Relaxed structures: Hf4Pt7Ge6

In Hf4Pt7Ge6 at 2.5 GPa, every Pt atom was replaced by Ni or Pd. Each began in the structure of Hf4Pt7Ge6, and the atoms and the lattice relaxed at 2.5 GPa within its symmetry.

Hf4Ni7Ge6 (Im-3m), at 2.5 GPa, relaxed in r2SCAN (VASP):
{"group": "Im-3m", "cell": {"a": 7.803}, "sites": [["Ge", "12e", 0, 0, 0.3155], ["Hf", "8c", 0.25, 0.25, 0.25], ["Ni", "2a", 0, 0, 0], ["Ni", "12d", 0, 0.25, 0.5]]}

Hf4Ni7Ge6 (Im-3m), at 2.5 GPa, relaxed in PBEsol (VASP):
{"group": "Im-3m", "cell": {"a": 7.772}, "sites": [["Ge", "12e", 0, 0, 0.3144], ["Hf", "8c", 0.25, 0.25, 0.25], ["Ni", "2a", 0, 0, 0], ["Ni", "12d", 0, 0.25, 0.5]]}

Hf4Pd7Ge6 (Im-3m), at 2.5 GPa, relaxed in r2SCAN (VASP):
{"group": "Im-3m", "cell": {"a": 8.197}, "sites": [["Ge", "12e", 0, 0, 0.3084], ["Hf", "8c", 0.25, 0.25, 0.25], ["Pd", "2a", 0, 0, 0], ["Pd", "12d", 0, 0.25, 0.5]]}

Hf4Pd7Ge6 (Im-3m), at 2.5 GPa, relaxed in PBEsol (VASP):
{"group": "Im-3m", "cell": {"a": 8.149}, "sites": [["Ge", "12e", 0, 0, 0.3081], ["Hf", "8c", 0.25, 0.25, 0.25], ["Pd", "2a", 0, 0, 0], ["Pd", "12d", 0, 0.25, 0.5]]}
